Crystal record: MnFe2PtNi8 (Pmmm)

MnFe2PtNi8 was built from MnFe2PdNi8 (Pmmm; itself made from Ni3Fe by substitution) by replacing Pd by Pt.

How was it computed?
VASP relaxed the cell in LDA, with PBE PAW potentials (Mn_pv, Fe, Ni, Pt), a 500 eV cutoff, Gaussian smearing of 0.1 eV. That geometry also served for r2SCAN (VASP). A copy was also relaxed with the machine-learned potential MACE-MPA-0.

Computing times, on virtual CPUs of a shared server
Method | k-points | One run
LDA (VASP) | 10×10×3 | 3.7 min on 12 CPUs
r2SCAN (VASP) | 10×10×3 | 9.7 min on 16 CPUs
MACE-MPA-0 | n/a | under 1 s on 1 CPU
One run is the wall time to compute the 12-atom cell from scratch, at fixed geometry with those k-points, plus any analysis of its bands, orbitals and charges, which differs between methods.

The formation energy's elemental references include antiferromagnetic fcc Mn. The spins were started parallel, and another order may lie lower.

Where are the atoms?
data_MnFe2PtNi8
_symmetry_space_group_name_H-M 'Pmmm'
_symmetry_Int_Tables_number 47
_cell_length_a 3.508
_cell_length_b 3.515
_cell_length_c 10.489
_cell_angle_alpha 90
_cell_angle_beta 90
_cell_angle_gamma 90
loop_
_atom_site_label
_atom_site_fract_x
_atom_site_fract_y
_atom_site_fract_z
Mn1 0 0 0
Fe1 0 0 0.3224
Ni1 0 0.5 0.1644
Ni2 0.5 0.5 0
Ni3 0.5 0 0.1642
Ni4 0 0.5 0.5
Ni5 0.5 0.5 0.3252
Pt1 0.5 0 0.5

What does the calculation predict?
Formation energy (eV/atom): LDA gives −0.060, MACE-MPA-0 gives −0.130
Spin moment per atom (μB): LDA gives 1.13, r2SCAN gives 1.30
Volume per atom (Å³): LDA gives 10.78, MACE-MPA-0 gives 11.70
Bulk modulus (GPa): MACE-MPA-0 gives 203

It has no band gap in LDA, and the states at the Fermi level are mainly Ni d.

What is known of its stability?
At 0 K, MACE-MPA-0 finds no imaginary vibration in a supercell of 48 atoms.